Computed properties of TlSbSeTe (R3m)

This crystal was built from KBiSeTe (R3m) by replacing Bi by Sb, then replacing K by Tl.

The geometry is from HSE06 (VASP, 450 eV cutoff) under symmetry constraints. Values from r2SCAN (VASP) and the machine-learned potential PET-OMAD-S follow a separate relaxation.

Computing times, on virtual CPUs of a shared Intel Xeon server
Method | k-points | One run
HSE06 (VASP) | 4×4×4 | not given
r2SCAN (VASP) | 9×9×9 | not given
MS2 (GPAW) | 9×9×9 | 9 min on 4 CPUs
LMBJ (VASP) | 9×9×9 | not given
B3PW91 (VASP) | 4×4×4 | not given
PET-OMAD-S | n/a | under 1 s on 1 CPU
One run is the wall time to compute the 4-atom cell from scratch, at fixed geometry with those k-points, plus any analysis of its bands, orbitals and charges, which differs between methods. Semilocal runs correct the energies, forces and stresses of HSE06 (VASP) and B3PW91 (VASP) for a coarse k-mesh, and a single run's time leaves them out.

Spin-orbit coupling is left out of the properties listed below, though the crystal holds Sb, Te and Tl. The HSE06 k-mesh is coarse, which can put its gap about 0.05 eV off.

data_TlSbSeTe
_symmetry_space_group_name_H-M 'R3m'
_symmetry_Int_Tables_number 160
_cell_length_a 4.299
_cell_length_b 4.299
_cell_length_c 23.585
_cell_angle_alpha 90
_cell_angle_beta 90
_cell_angle_gamma 120
loop_
_atom_site_label
_atom_site_fract_x
_atom_site_fract_y
_atom_site_fract_z
Tl1 0 0 0.0046
Se1 0 0 0.7538
Te1 0 0 0.2273
Sb1 0 0 0.4881

Tl has 3 Se at 3.15 and 3 Te at 3.60 Å; Sb has 3 Se at 2.95 and 3 Te at 3.02 Å.

Property | HSE06 | r2SCAN | PET-OMAD-S
Band gap (eV) | 0.44 | 0.26 | n/a
Formation energy (eV/atom) | −0.299 | −0.321 | −0.261
Volume per atom (Å³) | 31.46 | 31.63 | 29.85
Bulk modulus (GPa) | n/a | n/a | 31
Harmonic-mean electron mass (m_e) | 0.116 | n/a | n/a
Harmonic-mean hole mass (m_e) | 0.18 | n/a | n/a

In HSE06 the gap is direct; the valence edge is mainly Te p, Se p and Sb s; the conduction edge is mainly Sb p. The hybrid B3PW91 in the program VASP disagrees on the band gap, giving 0.76 eV.

At 0 K, PET-OMAD-S finds no imaginary vibration in a supercell of 16 atoms.